Tetragonal Y3PdLi2 from first principles

Y3PdLi2 was derived from Y3PdZn2 (P4/mmm) by replacing Zn by Li.

We optimised the atoms and lattice with plane-wave r2SCAN in VASP, keeping the symmetry. We then ran WC (Quantum ESPRESSO) on the result. For comparison we relaxed it with PBEsol (GPAW) and the machine-learned potential PET-OMat-S.

Computing times, on virtual CPUs of a shared Intel Xeon server
Method | k-points | One run
r2SCAN (VASP) | 11×11×4 | not given
PBEsol (GPAW) | 11×11×4 | 2.6 min on 2 CPUs
WC (Quantum ESPRESSO) | 11×11×4 | not given
MS-PBEl (VASP) | 11×11×4 | not given
PET-OMat-S | n/a | under 1 s on 1 CPU
PBEsol+DMFT (w2dynamics) | 10×10×4 | not given
One run is the wall time to compute the 6-atom cell from scratch, at fixed geometry with those k-points, plus any analysis of its bands, orbitals and charges, which differs between methods. DMFT's k-points and times are for primitive cells, which can have fewer atoms, and one run covers its bands and all the iterations of its loop.

Optical values are for the mean permittivity over polarisations, from direct transitions, broadened by 0.1 eV or more, and lack excitons, local fields and phonons. They have a k-mesh of their own (18×18×6), which can leave them a few per cent off. Free electrons have Gaussian fillings of 0.2 eV here, and an assumed damping of 0.1 eV. In tests on known metals, the reflectance of orange or red light was typically 5 points off, but up to 30 in coloured ones such as copper and gold. In tests on known crystals, the index and extinction at 193 nm were typically 0.1 off, and at times 0.6. The density of states is a broadened average over interpolated bands, and can be 20% or more from the value at the Fermi level itself.

The crystal is tetragonal (P4/mmm). Its primitive cell in POSCAR format:
Y3PdLi2
1.0
0 3.6212 0
0 0 3.6212
11.0947 0 0
Li Y Pd
2 3 1
Direct
0.5 0.5 0.1726
0.5 0.5 0.8274
0 0 0
0 0 0.3515
0 0 0.6485
0.5 0.5 0.5

At 0 K, PET-OMat-S finds no imaginary vibration in a supercell of 24 atoms.

Formation energy (eV/atom): r2SCAN gives −0.233, PBEsol gives −0.199, PET-OMat-S gives −0.221
Volume per atom (Å³): r2SCAN gives 24.25, PBEsol gives 23.34, PET-OMat-S gives 24.15
Reflectance at 589 nm (%): r2SCAN gives 50.8, PBEsol gives 53.0
Refractive index at 589 nm: r2SCAN gives 1.79, PBEsol gives 1.84
Extinction coefficient at 193 nm: r2SCAN gives 1.58, PBEsol gives 1.72
Bulk modulus (GPa): PET-OMat-S gives 41
Density of states at E_F (states/eV per atom): r2SCAN gives 0.88, PBEsol gives 1.03, WC gives 1.05

It has no band gap in r2SCAN, and the states at the Fermi level are mainly Y d. Dynamical mean-field theory (PBEsol+DMFT in w2dynamics; U = 5.1 eV and J = 0.7 eV on Pd d) describes the paramagnet at 600 K. Such results depend on U and J. The paramagnet is a Fermi liquid. It has a mass enhancement of 1.0 and no large unscreened d moment.